Relaxed structures: WMo3

In WMo3, every Mo atom was replaced by Ti, Nb or Ta. Each began in the structure of WMo3, and the atoms and the lattice relaxed within its symmetry.

WMo3 (P4/mmm), relaxed in PW91 (VASP):
{"group": "P4/mmm", "cell": {"a": 3.168, "c": 6.337}, "sites": [["Mo", "1d", 0.5, 0.5, 0.5], ["Mo", "2g", 0, 0, 0.2505], ["W", "1c", 0.5, 0.5, 0]]}

WTi3 (P4/mmm), relaxed in PBEsol (our DFT code):
{"group": "P4/mmm", "cell": {"a": 3.162, "c": 6.479}, "sites": [["Ti", "1d", 0.5, 0.5, 0.5], ["Ti", "2g", 0, 0, 0.2295], ["W", "1c", 0.5, 0.5, 0]]}

WTi3 (P4/mmm), relaxed in PW91 (VASP):
{"group": "P4/mmm", "cell": {"a": 3.195, "c": 6.569}, "sites": [["Ti", "1d", 0.5, 0.5, 0.5], ["Ti", "2g", 0, 0, 0.2287], ["W", "1c", 0.5, 0.5, 0]]}

WTi3 (P4/mmm), relaxed in r2SCAN (our DFT code):
{"group": "P4/mmm", "cell": {"a": 3.195, "c": 6.547}, "sites": [["Ti", "1d", 0.5, 0.5, 0.5], ["Ti", "2g", 0, 0, 0.2272], ["W", "1c", 0.5, 0.5, 0]]}

WNb3 (P4/mmm), relaxed in PBEsol (our DFT code):
{"group": "P4/mmm", "cell": {"a": 3.232, "c": 6.492}, "sites": [["Nb", "1d", 0.5, 0.5, 0.5], ["Nb", "2g", 0, 0, 0.2438], ["W", "1c", 0.5, 0.5, 0]]}

WNb3 (P4/mmm), relaxed in PW91 (VASP):
{"group": "P4/mmm", "cell": {"a": 3.275, "c": 6.598}, "sites": [["Nb", "1d", 0.5, 0.5, 0.5], ["Nb", "2g", 0, 0, 0.2425], ["W", "1c", 0.5, 0.5, 0]]}

WNb3 (P4/mmm), relaxed in r2SCAN (our DFT code):
{"group": "P4/mmm", "cell": {"a": 3.255, "c": 6.564}, "sites": [["Nb", "1d", 0.5, 0.5, 0.5], ["Nb", "2g", 0, 0, 0.2425], ["W", "1c", 0.5, 0.5, 0]]}

WTa3 (P4/mmm), relaxed in PBEsol (our DFT code):
{"group": "P4/mmm", "cell": {"a": 3.231, "c": 6.54}, "sites": [["Ta", "1d", 0.5, 0.5, 0.5], ["Ta", "2g", 0, 0, 0.2416], ["W", "1c", 0.5, 0.5, 0]]}

WTa3 (P4/mmm), relaxed in PW91 (VASP):
{"group": "P4/mmm", "cell": {"a": 3.268, "c": 6.622}, "sites": [["Ta", "1d", 0.5, 0.5, 0.5], ["Ta", "2g", 0, 0, 0.241], ["W", "1c", 0.5, 0.5, 0]]}

WTa3 (P4/mmm), relaxed in r2SCAN (our DFT code):
{"group": "P4/mmm", "cell": {"a": 3.254, "c": 6.582}, "sites": [["Ta", "1d", 0.5, 0.5, 0.5], ["Ta", "2g", 0, 0, 0.2405], ["W", "1c", 0.5, 0.5, 0]]}

WTa3 (P4/mmm), held on the lattice of WMo3, relaxed in PBEsol (our DFT code):
{"group": "P4/mmm", "cell": {"a": 3.136, "c": 6.273}, "sites": [["Ta", "1d", 0.5, 0.5, 0.5], ["Ta", "2g", 0, 0, 0.244], ["W", "1c", 0.5, 0.5, 0]]}

WTa3 (P4/mmm), held on the lattice of WMo3, relaxed in PW91 (VASP):
{"group": "P4/mmm", "cell": {"a": 3.168, "c": 6.337}, "sites": [["Ta", "1d", 0.5, 0.5, 0.5], ["Ta", "2g", 0, 0, 0.2437], ["W", "1c", 0.5, 0.5, 0]]}

WTa3 (P4/mmm), held on the lattice of WMo3, relaxed in r2SCAN (our DFT code):
{"group": "P4/mmm", "cell": {"a": 3.155, "c": 6.311}, "sites": [["Ta", "1d", 0.5, 0.5, 0.5], ["Ta", "2g", 0, 0, 0.2433], ["W", "1c", 0.5, 0.5, 0]]}
